Relaxed structures: Ti2Hf2MoC5

In Ti2Hf2MoC5, one Hf atom in 8 was replaced by Sc, V or Zr. All runs used one cell of 40 atoms, in which the atoms and the lattice relaxed.

Ti2Hf2MoC5 (R-3m), relaxed in r2SCAN:
{"group": "R-3m", "cell": {"a": 3.151, "c": 38.662}, "sites": [["C", "3a", 0, 0, 0], ["C", "6c", 0, 0, 0.1987], ["C", "6c", 0, 0, 0.3975], ["Hf", "6c", 0, 0, 0.0988], ["Mo", "3b", 0, 0, 0.5], ["Ti", "6c", 0, 0, 0.3016]]}

Ti2Hf2MoC5 (R-3m), relaxed in PBEsol:
{"group": "R-3m", "cell": {"a": 3.128, "c": 38.403}, "sites": [["C", "3a", 0, 0, 0], ["C", "6c", 0, 0, 0.1987], ["C", "6c", 0, 0, 0.3972], ["Hf", "6c", 0, 0, 0.0988], ["Mo", "3b", 0, 0, 0.5], ["Ti", "6c", 0, 0, 0.3017]]}

Sc substituting for Hf in Ti2Hf2MoC5 (R-3m), 1 in 8, relaxed in r2SCAN:
{"group": "R3m", "cell": {"a": 6.296, "c": 38.675}, "sites": [["C", "3a", 0, 0, 0], ["C", "3a", 0, 0, 0.1988], ["C", "3a", 0, 0, 0.3975], ["C", "3a", 0, 0, 0.6025], ["C", "3a", 0, 0, 0.8013], ["C", "9b", 0.0002, 0.5001, 0.1986], ["C", "9b", 0.1668, 0.3336, 0.7309], ["C", "9b", 0.1669, 0.3337, 0.1346], ["C", "9b", 0.1669, 0.3338, 0.3335], ["C", "9b", 0.1678, 0.3357, 0.9363], ["Hf", "3a", 0, 0, 0.0991], ["Hf", "9b", 0.0005, 0.5002, 0.9012], ["Hf", "9b", 0.1667, 0.3334, 0.4321], ["Mo", "3a", 0, 0, 0.4994], ["Mo", "9b", 0.0026, 0.5013, 0.5002], ["Sc", "3a", 0, 0, 0.9012], ["Ti", "3a", 0, 0, 0.3015], ["Ti", "3a", 0, 0, 0.6981], ["Ti", "9b", 0.0001, 0.5001, 0.6983], ["Ti", "9b", 0.1674, 0.3347, 0.6346]]}

V substituting for Hf in Ti2Hf2MoC5 (R-3m), 1 in 8, relaxed in r2SCAN:
{"group": "R3m", "cell": {"a": 6.287, "c": 38.408}, "sites": [["C", "3a", 0, 0, 0.198], ["C", "3a", 0, 0, 0.3972], ["C", "3a", 0, 0, 0.6025], ["C", "3a", 0, 0, 0.7994], ["C", "3a", 0, 0, 0.9999], ["C", "9b", 0.002, 0.501, 0.9993], ["C", "9b", 0.0143, 0.5071, 0.6011], ["C", "9b", 0.1673, 0.3345, 0.7307], ["C", "9b", 0.1693, 0.3385, 0.1357], ["C", "9b", 0.1729, 0.3458, 0.5339], ["Hf", "3a", 0, 0, 0.1009], ["Hf", "9b", 0.1669, 0.3339, 0.2332], ["Hf", "9b", 0.1671, 0.3342, 0.4319], ["Mo", "3a", 0, 0, 0.498], ["Mo", "9b", 0.0308, 0.5154, 0.5016], ["Ti", "3a", 0, 0, 0.301], ["Ti", "3a", 0, 0, 0.698], ["Ti", "9b", 0.0011, 0.5005, 0.301], ["Ti", "9b", 0.0015, 0.5007, 0.6982], ["V", "3a", 0, 0, 0.9054]]}

V substituting for Hf in Ti2Hf2MoC5 (R-3m), 1 in 8, relaxed in PBEsol:
{"group": "R3m", "cell": {"a": 6.235, "c": 38.147}, "sites": [["C", "3a", 0, 0, 0.0003], ["C", "3a", 0, 0, 0.2001], ["C", "3a", 0, 0, 0.3974], ["C", "3a", 0, 0, 0.603], ["C", "3a", 0, 0, 0.8022], ["C", "9b", 0.0009, 0.5005, 0.6029], ["C", "9b", 0.0035, 0.5017, 0.1976], ["C", "9b", 0.0132, 0.5066, 0.7996], ["C", "9b", 0.1676, 0.3351, 0.334], ["C", "9b", 0.1734, 0.3469, 0.732], ["Hf", "3a", 0, 0, 0.8998], ["Hf", "9b", 0.0005, 0.5002, 0.9013], ["Hf", "9b", 0.0006, 0.5003, 0.0997], ["Mo", "3a", 0, 0, 0.5008], ["Mo", "9b", 0.1781, 0.3561, 0.8321], ["Ti", "3a", 0, 0, 0.302], ["Ti", "3a", 0, 0, 0.6991], ["Ti", "9b", 0.1667, 0.3335, 0.0323], ["Ti", "9b", 0.167, 0.334, 0.6352], ["V", "3a", 0, 0, 0.0953]]}

Zr substituting for Hf in Ti2Hf2MoC5 (R-3m), 1 in 8, relaxed in r2SCAN:
{"group": "R3m", "cell": {"a": 6.307, "c": 38.692}, "sites": [["C", "3a", 0, 0, 0.1987], ["C", "3a", 0, 0, 0.3975], ["C", "3a", 0, 0, 0.6025], ["C", "3a", 0, 0, 0.8012], ["C", "3a", 0, 0, 0], ["C", "9b", 0.0003, 0.5001, 0.9999], ["C", "9b", 0.0019, 0.5009, 0.3972], ["C", "9b", 0.1667, 0.3334, 0.9358], ["C", "9b", 0.1669, 0.3338, 0.5322], ["C", "9b", 0.168, 0.3359, 0.1349], ["Hf", "3a", 0, 0, 0.9013], ["Hf", "9b", 0, 0.5, 0.9012], ["Hf", "9b", 0.1667, 0.3334, 0.4321], ["Mo", "3a", 0, 0, 0.5], ["Mo", "9b", 0.0016, 0.5008, 0.5001], ["Ti", "3a", 0, 0, 0.3016], ["Ti", "3a", 0, 0, 0.6982], ["Ti", "9b", 0, 0.5, 0.3016], ["Ti", "9b", 0.1667, 0.3335, 0.0316], ["Zr", "3a", 0, 0, 0.0991]]}

Zr substituting for Hf in Ti2Hf2MoC5 (R-3m), 1 in 8, relaxed in PBEsol:
{"group": "R3m", "cell": {"a": 6.26, "c": 38.427}, "sites": [["C", "3a", 0, 0, 0.1987], ["C", "3a", 0, 0, 0.3972], ["C", "3a", 0, 0, 0.6027], ["C", "3a", 0, 0, 0.8013], ["C", "3a", 0, 0, 0], ["C", "9b", 0.0002, 0.5001, 0.9999], ["C", "9b", 0.0017, 0.5009, 0.397], ["C", "9b", 0.1667, 0.3334, 0.9361], ["C", "9b", 0.1668, 0.3337, 0.5321], ["C", "9b", 0.1678, 0.3355, 0.1349], ["Hf", "3a", 0, 0, 0.9013], ["Hf", "9b", 0, 0.5, 0.9012], ["Hf", "9b", 0.1667, 0.3334, 0.4321], ["Mo", "3a", 0, 0, 0.5001], ["Mo", "9b", 0.001, 0.5005, 0.5001], ["Ti", "3a", 0, 0, 0.3017], ["Ti", "3a", 0, 0, 0.6981], ["Ti", "9b", 0.1667, 0.3334, 0.635], ["Ti", "9b", 0.1667, 0.3335, 0.0316], ["Zr", "3a", 0, 0, 0.0989]]}
